Crystal record: GaAl4AsSb4 (Imm2)

The starting structure is that of AlSb (F-43m), with 1/5 of the Al replaced by Ga and 1/5 of the Sb replaced by As in one ordered arrangement.

How was it computed?
Our DFT code relaxed the cell in HSE06, with our DFT code's soft PAW datasets, plane waves to 420 eV, Gaussian smearing of 0.02 eV. That geometry also served for r2SCAN+SOC (our DFT code). A copy was also relaxed with r2SCAN (our DFT code).

Computing times, on virtual CPUs of a shared AMD EPYC server
Method | k-points | One run
HSE06 (our DFT code) | 6×6×6 | 68 s on 8 CPUs
HSE06 (VASP) | 4×4×4 | not given
r2SCAN (our DFT code) | 6×6×6 | 2.1 min on 1 CPU
r2SCAN+SOC (our DFT code) | 6×6×6 | 1.8 min on 4 CPUs
HSEsol (VASP) | 4×4×4 | not given
One run is the wall time to compute the 10-atom cell from scratch, at fixed geometry with those k-points, plus any analysis of its bands, orbitals and charges, which differs between methods. Semilocal runs correct the energies, forces and stresses of HSE06 (VASP) and HSEsol (VASP) for a coarse k-mesh, and a single run's time leaves them out.

Where are the atoms?
data_GaAl4AsSb4
_symmetry_space_group_name_H-M 'Imm2'
_symmetry_Int_Tables_number 44
_cell_length_a 4.297
_cell_length_b 21.474
_cell_length_c 6.058
_cell_angle_alpha 90
_cell_angle_beta 90
_cell_angle_gamma 90
loop_
_atom_site_label
_atom_site_fract_x
_atom_site_fract_y
_atom_site_fract_z
Al1 0 0.0927 0.9926
Al2 0 0.2998 0.9946
Ga1 0 0.5 0.0234
As1 0 0 0.7495
Sb1 0 0.4031 0.7508
Sb2 0 0.1968 0.7506

Ga has 2 As at 2.55 and 2 Sb at 2.66 Å.

What is known of its stability?
At 0 K, PBEsol in our DFT code finds no imaginary vibration at the zone centre.

What does the calculation predict?
Property | Method and value
Band gap (eV) | HSE06 gives 1.30, r2SCAN gives 0.96, r2SCAN+SOC gives 0.82
Formation energy (eV/atom) | HSE06 gives −0.318, r2SCAN gives −0.302
Volume per atom (Å³) | HSE06 gives 27.95, r2SCAN gives 28.01
Harmonic-mean electron mass (m_e) | r2SCAN gives 0.127

In HSE06 the gap is direct; the valence edge is mainly Sb p. PBEsol in our DFT code disagrees on the formation energy, giving −0.156 eV/atom.